Relaxed structures: Pd2CuSn

One point defect at a time was put into Pd2CuSn: Sn-on-Cu antisite; Pd vacancy (next to 4 Cu, 4 Pd and 4 Sn). The perfect cell has 32 atoms. Its lattice was held, and the atoms relaxed.

A neutral Sn-on-Cu antisite in Pd2CuSn (P4/mmm), 32-atom cell, relaxed in r2SCAN:
{"group": "Immm", "cell": {"a": 7.944, "b": 7.944, "c": 15.624}, "sites": [["Cu", "2a", 0, 0, 0], ["Cu", "2b", 0, 0.5, 0.5], ["Cu", "2c", 0, 0, 0.5], ["Cu", "8n", 0.2394, 0.2508, 0.5], ["Pd", "4i", 0, 0, 0.2408], ["Pd", "4j", 0, 0.5, 0.2462], ["Pd", "8k", 0.25, 0.25, 0.25], ["Pd", "8l", 0, 0.249, 0.1115], ["Pd", "8l", 0, 0.2547, 0.3842], ["Sn", "2d", 0, 0.5, 0], ["Sn", "8m", 0.2322, 0, 0.367], ["Sn", "8m", 0.2472, 0.5, 0.3754]]}

A neutral Sn-on-Cu antisite in Pd2CuSn (P4/mmm), 32-atom cell, relaxed in PBEsol:
{"group": "Immm", "cell": {"a": 7.9, "b": 7.9, "c": 15.493}, "sites": [["Cu", "2a", 0, 0, 0], ["Cu", "2b", 0, 0.5, 0.5], ["Cu", "2c", 0, 0, 0.5], ["Cu", "8n", 0.2399, 0.2506, 0.5], ["Pd", "4i", 0, 0, 0.2416], ["Pd", "4j", 0, 0.5, 0.2462], ["Pd", "8k", 0.25, 0.25, 0.25], ["Pd", "8l", 0, 0.2489, 0.1125], ["Pd", "8l", 0, 0.2548, 0.3837], ["Sn", "2d", 0, 0.5, 0], ["Sn", "8m", 0.2326, 0, 0.3675], ["Sn", "8m", 0.2473, 0.5, 0.3755]]}

A neutral Pd vacancy (next to 4 Cu, 4 Pd and 4 Sn) in Pd2CuSn (P4/mmm), 32-atom cell, relaxed in r2SCAN:
{"group": "I4mm", "cell": {"a": 7.944, "c": 15.624}, "sites": [["Cu", "8d", 0, 0.2407, 0.9986], ["Cu", "8d", 0, 0.2465, 0.4992], ["Pd", "2a", 0, 0, 0.1166], ["Pd", "2a", 0, 0, 0.3845], ["Pd", "2a", 0, 0, 0.6134], ["Pd", "4b", 0, 0.5, 0.1103], ["Pd", "4b", 0, 0.5, 0.3897], ["Pd", "8d", 0, 0.251, 0.2515], ["Pd", "8d", 0, 0.2514, 0.7501], ["Sn", "8c", 0.2441, 0.2441, 0.8744], ["Sn", "8c", 0.2492, 0.2492, 0.126]]}

A neutral Pd vacancy (next to 4 Cu, 4 Pd and 4 Sn) in Pd2CuSn (P4/mmm), 32-atom cell, relaxed in PBEsol:
{"group": "I4mm", "cell": {"a": 7.9, "c": 15.493}, "sites": [["Cu", "8d", 0, 0.2411, 0.999], ["Cu", "8d", 0, 0.2474, 0.4989], ["Pd", "2a", 0, 0, 0.1178], ["Pd", "2a", 0, 0, 0.3841], ["Pd", "2a", 0, 0, 0.6135], ["Pd", "4b", 0, 0.5, 0.1115], ["Pd", "4b", 0, 0.5, 0.3885], ["Pd", "8d", 0, 0.251, 0.2518], ["Pd", "8d", 0, 0.2514, 0.7496], ["Sn", "8c", 0.2434, 0.2434, 0.8745], ["Sn", "8c", 0.2493, 0.2493, 0.1258]]}
